Relaxed structures: Gd3AlC

Biaxial strain was applied to Gd3AlC in the (001) plane. Positive strain is tensile. Indices refer to the conventional cell of the ordered crystal (Pm-3m). The atoms and the rest of the lattice relaxed, so that the only stress is the imposed one.

Gd3AlC (Pm-3m), -0.5% biaxial strain in the (001) plane, spin-polarized, relaxed in PBE (VASP):
{"group": "P4/mmm", "cell": {"a": 4.913, "c": 4.95}, "sites": [["Al", "1a", 0, 0, 0], ["C", "1d", 0.5, 0.5, 0.5], ["Gd", "1c", 0.5, 0.5, 0], ["Gd", "2e", 0, 0.5, 0.5]]}

Gd3AlC (Pm-3m), +0.5% biaxial strain in the (001) plane, spin-polarized, relaxed in PBE (VASP):
{"group": "P4/mmm", "cell": {"a": 4.963, "c": 4.927}, "sites": [["Al", "1a", 0, 0, 0], ["C", "1d", 0.5, 0.5, 0.5], ["Gd", "1c", 0.5, 0.5, 0], ["Gd", "2e", 0, 0.5, 0.5]]}

Gd3AlC (Pm-3m), +1% biaxial strain in the (001) plane, spin-polarized, relaxed in PBE (VASP):
{"group": "P4/mmm", "cell": {"a": 4.987, "c": 4.915}, "sites": [["Al", "1a", 0, 0, 0], ["C", "1d", 0.5, 0.5, 0.5], ["Gd", "1c", 0.5, 0.5, 0], ["Gd", "2e", 0, 0.5, 0.5]]}

Gd3AlC (Pm-3m), +1% biaxial strain in the (001) plane, other dimensions held, spin-polarized, relaxed in PBE (VASP):
{"group": "P4/mmm", "cell": {"a": 4.987, "c": 4.938}, "sites": [["Al", "1a", 0, 0, 0], ["C", "1d", 0.5, 0.5, 0.5], ["Gd", "1c", 0.5, 0.5, 0], ["Gd", "2e", 0, 0.5, 0.5]]}
